Relaxed structures: SiCO4

Films of SiCO4 with (110) faces were cut to different thicknesses. Each has the bulk's composition, and bare surfaces. Indices refer to the conventional cell of the ordered crystal (C2221). On the tetragonal axes of the simpler crystal in which C and Si aren't told apart, (110) is of the type {100}. The in-plane lattice was held at the bulk's, and all atoms relaxed.

The (110) surface of SiCO4 (C2221), 4.5 Å film, relaxed in PBE (Quantum ESPRESSO):
12
Lattice="6.3039 0 0 0 4.4832 0 0 0 16.061" pbc="T T F"
O 0.442 0.691 6.944
O 2.774 0.98 6.915
O 1.339 2.748 7.055
O 4.845 3.245 7.227
C 1.524 1.427 7.4
Si 0.109 3.696 7.557
Si 3.261 0.79 8.504
C 4.675 3.059 8.661
O 1.693 1.241 8.834
O 4.491 1.738 9.006
O 5.926 3.506 9.146
O 3.594 3.795 9.117

The (110) surface of SiCO4 (C2221), 9.0 Å film, relaxed in PBE (Quantum ESPRESSO):
24
Lattice="6.3039 0 0 0 4.4832 0 0 0 20.5467" pbc="T T F"
O 0.66 2.229 5.31
C 0.758 1.847 6.431
O 0.426 0.585 6.842
O 4.72 2.931 7.423
O 1.237 2.586 7.498
Si 1.013 4.114 8.032
O 2.396 0.327 8.517
C 4.502 2.414 8.49
O 4.769 1.135 8.791
Si 3.632 0.177 9.515
O 0.241 3.907 9.483
O 4.013 3.048 9.581
O 0.861 1.44 10.966
Si 0.48 4.311 11.031
O 3.393 0.582 11.064
O 1.617 3.354 11.756
O 5.548 4.162 12.029
C 1.35 2.075 12.057
Si 4.165 0.374 12.515
O 4.389 1.903 13.048
O 1.568 1.558 13.123
O 3.578 3.904 13.705
C 3.91 2.641 14.116
O 3.812 2.26 15.237

The (110) surface of SiCO4 (C2221), 13.5 Å film, relaxed in PBE (Quantum ESPRESSO):
36
Lattice="6.3039 0 0 0 4.4832 0 0 0 25.0324" pbc="T T F"
O 1.377 1.516 5.347
C 0.886 1.7 6.42
O 6.296 0.836 7.011
O 1.197 2.801 7.185
O 4.983 3.308 7.585
Si 0.454 4.036 7.981
O 1.808 0.438 8.537
C 4.326 2.781 8.499
O 4.217 1.477 8.601
Si 3.107 0.53 9.405
O 3.714 3.454 9.451
O 0.063 3.537 9.562
O 3.029 0.987 10.971
Si 0.427 3.661 11.126
O 0.767 0.77 11.414
O 1.755 2.793 11.554
C 1.932 1.427 11.753
O 5.365 3.279 11.941
O 2.214 1.213 13.092
C 5.084 3.064 13.279
O 4.907 1.698 13.479
O 3.919 3.722 13.619
Si 3.579 0.83 13.907
O 6.181 3.504 14.062
O 3.215 0.954 15.471
O 0.562 1.038 15.581
Si 6.259 3.962 15.628
O 1.065 3.014 16.431
C 1.174 1.71 16.533
O 4.96 4.054 16.495
Si 3.606 0.455 17.051
O 1.831 1.184 17.447
O 4.349 1.691 17.847
O 3.144 3.656 18.021
C 4.038 2.792 18.613
O 4.529 2.976 19.685
